Computed properties of Co3Pd2Si5 (C2/m)

Co3Pd2Si5 was derived from Co3Pt2Si5 (C2/m; itself made from CoSi by substitution) by replacing Pt by Pd.

Method
r2SCAN: meta-GGA DFT (VASP), gave the structure
PBEsol: plane-wave DFT (VASP), relaxed for itself
MACE-MPA-0: machine-learned potential, relaxed for itself

Computing times, on virtual CPUs of a shared Intel Xeon server
Method | k-points | One run
r2SCAN (VASP) | 9×9×7 | not given
r2SCAN (GPAW) | 9×9×7 | 13 min on 8 CPUs
PBEsol (VASP) | 9×9×7 | not given
MACE-MPA-0 | n/a | under 1 s on 1 CPU
One run is the wall time to compute the 10-atom cell from scratch, at fixed geometry with those k-points, plus any analysis of its bands, orbitals and charges, which differs between methods.

The cell's proportions changed by 57% as it relaxed. A machine-learned potential finds that this structure, once disturbed, distorts and gains at least 65 meV per atom. The properties listed below are for a state with no moment on Co. The density of states is a broadened average over interpolated bands, and can be 20% or more from the value at the Fermi level itself.

Properties
Method | Formation energy (eV/atom) | Volume per atom (Å³) | Bulk modulus (GPa) | Density of states at E_F (states/eV per atom)
r2SCAN | −0.265 | 12.60 | n/a | 0.41
PBEsol | −0.462 | 12.45 | n/a | 0.42
MACE-MPA-0 | −0.396 | 12.68 | 159 | n/a

It has no band gap in r2SCAN.

Stability
At 0 K, MACE-MPA-0 finds it unstable, with imaginary vibration at the zone centre (down to 102i cm⁻¹).

Structure
The crystal is monoclinic, C2/m (No. 12), with a = 11.708 Å, b = 3.612 Å, c = 6.039 Å, β = 99.5°. Its sites are Si 4i (0.0477, 0, 0.808), 4i (0.7112, 0, 0.151), 2d (0, 1/2, 1/2); Co 4i (0.3418, 0, 0.233), 2b (0, 1/2, 0); Pd 4i (0.1500, 0, 0.409).